La2Y3ScS9 (P3m1)

This crystal was derived from La2Y3ScO9 (P3m1; itself made from Y2O3 by substitution) by replacing O by S.

How was it computed?
HSE06: hybrid DFT (VASP), gave the structure
r2SCAN: meta-GGA DFT (VASP), relaxed for itself
SevenNet-0+D3(BJ): machine-learned potential, relaxed for itself

Computing times, on virtual CPUs of a shared AMD EPYC server
Method | k-points | One run
HSE06 (VASP) | 4×4×1 | 14 min on 16 CPUs
r2SCAN (VASP) | 6×6×1 | 5.1 min on 6 CPUs
MS1 (VASP) | 6×6×1 | 9.6 min on 2 CPUs
M06-HF (VASP) | 4×4×1 | 19 min on 16 CPUs
SevenNet-0+D3(BJ) | n/a | under 1 s on 1 CPU
One run is the wall time to compute the 15-atom cell from scratch, at fixed geometry with those k-points, plus any analysis of its bands, orbitals and charges, which differs between methods. Semilocal runs correct the energies, forces and stresses of HSE06 (VASP) for a coarse k-mesh, and a single run's time leaves them out.

A machine-learned potential finds that this structure, once disturbed, distorts and gains at least 23 meV per atom. The formation energy's elemental references include the S8 molecule. The HSE06 k-mesh is coarse, which can put its gap about 0.05 eV off.

Where are the atoms?
The crystal is trigonal (P3m1). Its primitive cell in fractional coordinates:
a, b, c = 4.404, 4.404, 21.295 Å; α, β, γ = 90°, 90°, 120°
S 0.6667 0.3333 0.1125
S 0.3333 0.6667 0.2072
S 0 0 0.0111
S 0.6667 0.3333 0.4552
S 0.3333 0.6667 0.5508
S 0 0 0.3229
S 0.6667 0.3333 0.7848
S 0.3333 0.6667 0.8807
S 0 0 0.6676
Sc 0.3333 0.6667 0.0862
Y 0.6667 0.3333 0.2441
Y 0.6667 0.3333 0.5897
Y 0.3333 0.6667 0.7489
La 0.3333 0.6667 0.41
La 0.6667 0.3333 0.9283

What does the calculation predict?
Property | HSE06 | r2SCAN | SevenNet-0+D3(BJ)
Band gap (eV) | 2.38 | 1.65 | n/a
Formation energy (eV/atom) | −2.184 | −2.278 | −2.137
Volume per atom (Å³) | 23.84 | 24.05 | 23.09
Bulk modulus (GPa) | n/a | n/a | 69

In HSE06 the valence edge is mainly S p. M06-HF typically makes a semiconductor's gap 4.5 eV too wide. The hybrid M06-HF in the program VASP disagrees on the band gap, giving 6.79 eV.

What is known of its stability?
At 0 K, SevenNet-0+D3(BJ) finds no imaginary vibration in a supercell of 60 atoms.